Relaxed structures: Fe2CoNi3B6

In Fe2CoNi3B6, one Ni atom in 6 (site 2 of 2) was replaced by Cu or Pd. All runs used one cell of 24 atoms, in which the atoms and the lattice relaxed.

Cu substituting for Ni (site 2 of 2) in Fe2CoNi3B6 (Amm2), 1 in 6, spin-polarized, relaxed in PBEsol (VASP):
{"group": "Imm2", "cell": {"a": 5.982, "b": 8.604, "c": 7.282}, "sites": [["B", "2a", 0, 0, 0.6779], ["B", "2b", 0, 0.5, 0.1868], ["B", "4c", 0.2487, 0, 0.8212], ["B", "4d", 0, 0.1663, 0.1764], ["B", "4d", 0, 0.3308, 0.6762], ["B", "8e", 0.2476, 0.1696, 0.3186], ["Co", "4c", 0.2482, 0.5, 0.6092], ["Cu", "2b", 0, 0.5, 0.899], ["Fe", "8e", 0.2494, 0.3342, 0.1067], ["Ni", "2a", 0, 0, 0.3913], ["Ni", "4d", 0, 0.1668, 0.8938], ["Ni", "4d", 0, 0.3331, 0.3951]]}

Pd substituting for Ni (site 2 of 2) in Fe2CoNi3B6 (Amm2), 1 in 6, spin-polarized, relaxed in PBEsol (VASP):
{"group": "Imm2", "cell": {"a": 6.032, "b": 8.655, "c": 7.318}, "sites": [["B", "2a", 0, 0, 0.8216], ["B", "2b", 0, 0.5, 0.3106], ["B", "4c", 0.2478, 0, 0.679], ["B", "4d", 0, 0.1664, 0.3239], ["B", "4d", 0, 0.3292, 0.827], ["B", "8e", 0.2449, 0.1714, 0.1813], ["Co", "4c", 0.2488, 0, 0.3941], ["Fe", "8e", 0.2444, 0.1689, 0.8901], ["Ni", "2a", 0, 0, 0.1088], ["Ni", "4d", 0, 0.1655, 0.6051], ["Ni", "4d", 0, 0.3342, 0.1067], ["Pd", "2b", 0, 0.5, 0.6017]]}
